Computed properties of AlB3N3P (R3m)

AlB3N3P was built from AlB3N3As (R3m; itself made from BN by substitution) by replacing As by P.

r2SCAN: meta-GGA DFT (our DFT code), gave the structure
HSE06: hybrid DFT (our DFT code), relaxed for itself
PBEsol: plane-wave DFT (our DFT code), relaxed for itself

Computing times, on virtual CPUs of a shared AMD EPYC server
Method | k-points | One run
r2SCAN (our DFT code) | 14×14×14 | 2 min on 1 CPU
PBEsol (our DFT code) | 14×14×14 | 78 s on 1 CPU
LAK (VASP) | 14×14×14 | not given
MS-PBEl (VASP) | 14×14×14 | not given
HSE06 (our DFT code) | 11×11×11 | 48 s on 8 CPUs
RPA@r2SCAN (VASP) | n/a | not given
One run is the wall time to compute the 8-atom cell from scratch, at fixed geometry with those k-points, plus any analysis of its bands, orbitals and charges, which differs between methods. The RPA's time for a cell covers about twenty starts of its program, on the primitive cell and several k-meshes, which count as one run.

The formation energy's elemental references include orthorhombic P. HSE06 tends to make a metal's bands too wide and its moments too large, so a GGA is often nearer to measurement. The density of states is a broadened average over interpolated bands, and can be 20% or more from the value at the Fermi level itself.

Formation energy (eV/atom): r2SCAN gives −0.700, HSE06 gives −0.651, PBEsol gives −0.698
Volume per atom (Å³): r2SCAN gives 8.54, HSE06 gives 8.47, PBEsol gives 8.46
Bulk modulus (GPa): HSE06 gives 238, PBEsol gives 223
Density of states at E_F (states/eV per atom): r2SCAN gives 0.07, HSE06 gives 0.03, PBEsol gives 0.09
Shear modulus (GPa): HSE06 gives 139
Debye temperature from elasticity (K): HSE06 gives 1063

It has no band gap in r2SCAN. It has none in HSE06 either. The tight-binding model GFN1-xTB disagrees on the band gap, giving 0.71 eV.

At 0 K, r2SCAN finds no imaginary vibration at the zone centre. The RPA's numerical error is about 5 meV per atom in a crystal with a clear gap and 15 in one without, or at times three times that, so it doesn't resolve smaller differences. In RPA@r2SCAN (VASP), at the r2SCAN geometry, this crystal's formation energy from the elements is −0.688 eV/atom.

data_AlB3N3P
_symmetry_space_group_name_H-M 'R3m'
_symmetry_Int_Tables_number 160
_cell_length_a 2.871
_cell_length_b 2.871
_cell_length_c 28.722
_cell_angle_alpha 90
_cell_angle_beta 90
_cell_angle_gamma 120
loop_
_atom_site_label
_atom_site_fract_x
_atom_site_fract_y
_atom_site_fract_z
B1 0 0 0.0064
B2 0 0 0.7448
B3 0 0 0.4837
N1 0 0 0.6916
N2 0 0 0.4295
N3 0 0 0.9535
Al1 0 0 0.2614
P1 0 0 0.179